Relaxed structures: MoO3

Biaxial strain was applied to a sheet of MoO3 in its plane. Positive strain is tensile. Only the atoms relaxed in the strained cells.

A sheet of MoO3, +0.75% biaxial strain in its plane, relaxed in PBEsol (Quantum ESPRESSO):
8
Lattice="3.6991 0 0 0 3.8816 0 0 0 19.268" pbc="T T F"
O 0.925 0.116 6.522
Mo 0.925 0.267 8.187
O 0.925 2.015 8.407
O 2.774 3.88 8.708
O 0.925 0.001 10.56
O 2.774 1.867 10.861
Mo 2.774 3.615 11.081
O 2.774 3.766 12.746

A sheet of MoO3, +1.5% biaxial strain in its plane, relaxed in PBEsol (Quantum ESPRESSO):
8
Lattice="3.7267 0 0 0 3.9105 0 0 0 19.268" pbc="T T F"
O 0.932 0.116 6.546
Mo 0.932 0.285 8.21
O 0.932 2.03 8.416
O 2.795 0.011 8.717
O 0.932 3.9 10.551
O 2.795 1.88 10.852
Mo 2.795 3.626 11.058
O 2.795 3.794 12.722

A sheet of MoO3, +2.25% biaxial strain in its plane, relaxed in PBEsol (Quantum ESPRESSO):
8
Lattice="3.7542 0 0 0 3.9394 0 0 0 19.268" pbc="T T F"
O 0.939 0.116 6.57
Mo 0.939 0.302 8.232
O 0.939 2.045 8.424
O 2.816 0.024 8.725
O 0.939 3.916 10.543
O 2.816 1.895 10.844
Mo 2.816 3.637 11.036
O 2.816 3.824 12.698

A sheet of MoO3, +2.25% biaxial strain in its plane, relaxed in PBE (SIESTA):
8
Lattice="3.7754 0 0 0 4.0177 0 0 0 19.268" pbc="T T F"
O 0.944 0.123 6.526
Mo 0.944 0.328 8.207
O 0.944 2.079 8.386
O 2.832 0.024 8.721
O 0.944 3.994 10.547
O 2.832 1.939 10.882
Mo 2.832 3.69 11.061
O 2.832 3.894 12.742
